Crystal record: NaMgAlSe3 (C2/c)

NaMgAlSe3 was modelled from NaMgBO3 (C2/c) by replacing B by Al, then replacing O by Se.

How was it computed?
r2SCAN: meta-GGA DFT (our DFT code), gave the structure
PBE0@PBE: hybrid DFT (GPAW), at the r2SCAN geometry
PBEsol: plane-wave DFT (our DFT code), relaxed for itself
MACE-MPA-0: machine-learned potential, relaxed for itself

Computing times, on virtual CPUs of a shared Intel Xeon (Granite Rapids) server
Method | k-points | One run
r2SCAN (our DFT code) | 5×5×5 | 2.2 min on 2 CPUs
r2SCAN (VASP) | 5×5×5 | not given
PBEsol (our DFT code) | 5×5×5 | 2.6 min on 1 CPU
mBJ (VASP) | 5×5×5 | not given
PBE0@PBE (GPAW) | 3×3×3 | not given
MACE-MPA-0 | n/a | under 1 s on 1 CPU
One run is the wall time to compute the 12-atom cell from scratch, at fixed geometry with those k-points, plus any analysis of its bands, orbitals and charges, which differs between methods.

A machine-learned potential finds that this structure, once disturbed, distorts and gains at least 132 meV per atom.

Where are the atoms?
{"space_group": "C2/c (No. 15)", "abc_angstrom": [7.132, 13.077, 7.199], "angles": [90, 118.91, 90], "sites": [["Al", "4e", 0, 0.0784, 0.75], ["Se", "8f", 0.1719, 0.3478, 0.1383], ["Se", "4e", 0, 0.0995, 0.25], ["Na", "4e", 0, 0.5311, 0.25], ["Mg", "4d", 0.25, 0.75, 0]]}

Na has 4 Se at 2.92 to 2.97 Å; Mg has 6 Se at 2.68 to 2.96 Å; Al has 3 Se at 2.29 to 2.33 Å.

What does the calculation predict?
Property | r2SCAN | PBE0@PBE | PBEsol | MACE-MPA-0
Band gap (eV) | 1.91 | 2.81 | 1.06 | n/a
Formation energy (eV/atom) | −1.072 | n/a | −0.872 | −0.904
Volume per atom (Å³) | 24.49 | n/a | 23.64 | 25.41
Harmonic-mean electron mass (m_e) | 0.213 | n/a | 0.166 | n/a
Highest TO phonon at Γ (cm⁻¹) | n/a | n/a | 438 | 421

In r2SCAN the gap is nearly direct; the valence edge is mainly Se p.

What is known of its stability?
At 0 K, PBEsol finds it unstable, with imaginary vibration at the zone centre (down to 153i cm⁻¹).